Relaxed structures: Sn3S4Se2

In Sn3S4Se2, one Sn atom in 12 (next to 6 S) was replaced by Al, Ga or Nb. All runs used one cell of 36 atoms, in which the atoms and the lattice relaxed.

Al substituting for Sn (next to 6 S) in Sn3S4Se2 (P-3m1), 1 in 12, relaxed in PBE+D3(BJ) (VASP):
{"group": "P-3m1", "cell": {"a": 7.44, "c": 17.179}, "sites": [["Al", "1b", 0, 0, 0.5], ["S", "2d", "1/3", "2/3", 0.0801], ["S", "2d", "1/3", "2/3", 0.4153], ["S", "6i", 0.1599, 0.3199, 0.5801], ["S", "6i", 0.1669, 0.3338, 0.9203], ["Se", "2d", "1/3", "2/3", 0.7399], ["Se", "6i", 0.1662, 0.3323, 0.2596], ["Sn", "2c", 0, 0, 0.1647], ["Sn", "3f", 0, 0.5, 0.5], ["Sn", "6i", 0.0004, 0.5002, 0.8344]]}

Ga substituting for Sn (next to 6 S) in Sn3S4Se2 (P-3m1), 1 in 12, relaxed in PBE+D3(BJ) (VASP):
{"group": "P-3m1", "cell": {"a": 7.453, "c": 17.147}, "sites": [["Ga", "1b", 0, 0, 0.5], ["S", "2d", "1/3", "2/3", 0.0801], ["S", "2d", "1/3", "2/3", 0.4149], ["S", "6i", 0.1625, 0.3251, 0.5812], ["S", "6i", 0.167, 0.3339, 0.9204], ["Se", "2d", "1/3", "2/3", 0.7398], ["Se", "6i", 0.1661, 0.3323, 0.2596], ["Sn", "2c", 0, 0, 0.1647], ["Sn", "3f", 0, 0.5, 0.5], ["Sn", "6i", 0.0002, 0.5001, 0.8344]]}

Nb substituting for Sn (next to 6 S) in Sn3S4Se2 (P-3m1), 1 in 12, relaxed in PBE+D3(BJ) (VASP):
{"group": "P-3m1", "cell": {"a": 7.439, "c": 17.59}, "sites": [["Nb", "1b", 0, 0, 0.5], ["S", "2d", "1/3", "2/3", 0.0794], ["S", "2d", "1/3", "2/3", 0.4166], ["S", "6i", 0.1592, 0.3185, 0.5807], ["S", "6i", 0.1666, 0.3332, 0.9206], ["Se", "2d", "1/3", "2/3", 0.7448], ["Se", "6i", 0.1668, 0.3336, 0.2553], ["Sn", "2c", 0, 0, 0.1628], ["Sn", "3f", 0, 0.5, 0.5], ["Sn", "6i", 0.0002, 0.5001, 0.8372]]}
